Trigonal NbVC2 from first principles

NbVC2 was modelled from NbSiC2 (R3m; itself made from SiC by substitution) by replacing Si by V.

The geometry is from PBEsol (VASP, 520 eV cutoff) under symmetry constraints. Values from the machine-learned potential PET-OMAD-S follow a separate relaxation.

Computing times, on virtual CPUs of a shared server
Method | k-points | One run
PBEsol (VASP) | 14×14×14 | 2.6 min on 1 CPU
PET-OMAD-S | n/a | under 1 s on 1 CPU
One run is the wall time to compute the 4-atom cell from scratch, at fixed geometry with those k-points, plus any analysis of its bands, orbitals and charges, which differs between methods.

The formation energy's elemental references include diamond-cubic C. The plasma energy is the unscreened one, from the bands' slopes on the Fermi surface, which was sampled on a fine grid of its own, and not on the k-mesh. It is not the plasmon's energy, which is shifted by transitions between bands. Among metals that have been measured, Drude fits to optical data mostly come within 10% of such values for simple and noble metals. They are up to about 40% lower for transition metals and their compounds, and lower still for strongly correlated ones. The mean over directions is a root mean square. The product ρλ of resistivity and mean free path follows from the Fermi surface alone, which was sampled on a fine grid of its own, and not on the k-mesh. It assumes one mean free path λ for all electrons, and gives neither ρ nor λ by itself. The smaller it is, the less resistivity a thin film's or wire's surfaces add. As a guide to real films it is rough: among metals that have been measured, fits to resistivity against thickness match it for some, and are larger for most, at times tenfold. The mean over directions is a harmonic one.

The crystal is trigonal (R3m). Its primitive cell in JSON:
{"lattice_angstrom": [[-3.2774, 0.0, 0.0], [1.6387, -2.8383, 0.0], [1.6387, 0.9461, 5.3428]], "species": ["C", "C", "V", "Nb"], "fractional": [[0.9839, 0.9919, 0.9758], [0.0152, 0.5076, 0.5228], [0.2562, 0.6281, 0.8842], [0.2448, 0.1224, 0.3672]]}

At 0 K, PET-OMAD-S finds no imaginary vibration in a supercell of 16 atoms. In PBEsol it is unstable against its elements.

Property | PBEsol | PET-OMAD-S
Formation energy (eV/atom) | 0.097 | 0.116
Volume per atom (Å³) | 12.42 | 12.49
Drude plasma energy (mean over directions), in eV | 4.12 | n/a
Resistivity times mean free path, ρλ (mean over directions), in 10⁻¹⁶ Ω m² | 10.9 | n/a

It has no band gap in PBEsol, and the states at the Fermi level are mainly V d and Nb d.